Computed properties of HfTiN (C2/m)

The starting structure is a calculated one from the Alexandria database (agm005652587).

The geometry is from r2SCAN (our DFT code, 500 eV cutoff) under symmetry constraints. Single-point runs followed with the hybrid HSE06 (our DFT code). Values from PBEsol (our DFT code) and the machine-learned potential SevenNet-l3i5 follow a separate relaxation.

Computing times, on virtual CPUs of a shared AMD EPYC server
Method | k-points | One run
r2SCAN (our DFT code) | 13×8×13 | 92 s on 2 CPUs
r2SCAN (VASP) | 13×8×13 | not given
PBEsol (our DFT code) | 13×8×13 | 71 s on 1 CPU
MS-B86bl (VASP) | 13×8×13 | not given
r2SCAN (our DFT code, second run) | 13×8×13 | 75 s on 2 CPUs
HSE06 (our DFT code) | 12×8×12 | 4.6 min on 12 CPUs
SevenNet-l3i5 | n/a | under 1 s on 1 CPU
PBEsol+DMFT (w2dynamics) | 12×8×12 | not given
One run is the wall time to compute the 6-atom cell from scratch, at fixed geometry with those k-points, plus any analysis of its bands, orbitals and charges, which differs between methods. DMFT's k-points and times are for primitive cells, which can have fewer atoms, and one run covers its bands and all the iterations of its loop.

HSE06 tends to make a metal's bands too wide and its moments too large, so a GGA is often nearer to measurement. The density of states is a broadened average over interpolated bands, and can be 20% or more from the value at the Fermi level itself.

The crystal is monoclinic, C2/m (No. 12), with a = 11.100 Å, b = 3.132 Å, c = 5.337 Å, β = 115.7°. Its sites are N 4i (0.7505, 0, 0.244); Ti 4i (0.3640, 0, 0.187); Hf 4i (0.1196, 0, 0.304).

Property | r2SCAN | HSE06 | PBEsol | SevenNet-l3i5
Formation energy (eV/atom) | −1.382 | n/a | −1.363 | −1.257
Volume per atom (Å³) | 13.93 | n/a | 13.64 | 14.19
Bulk modulus (GPa) | n/a | n/a | 184 | 165
Density of states at E_F (states/eV per atom) | 0.70 | 0.53 | 0.67 | n/a
Shear modulus (GPa) | n/a | n/a | 92 | 58
Debye temperature from elasticity (K) | n/a | n/a | 428 | 344
Highest phonon at Γ (cm⁻¹) | n/a | n/a | 595 | 433

It has no band gap in r2SCAN, and the states at the Fermi level are mainly Ti d and Hf d. It has none in HSE06 either. Dynamical mean-field theory (PBEsol+DMFT in w2dynamics; U = 4.6 eV and J = 0.57 eV on Ti d; a static U of 6 eV on N p) describes the paramagnet at 600 K. Such results depend on U and J, and some true Mott insulators stay metals. The paramagnet is a Fermi liquid. It has a mass enhancement of 1.1 and no large unscreened d moment.

At 0 K, PBEsol finds no imaginary vibration at the zone centre.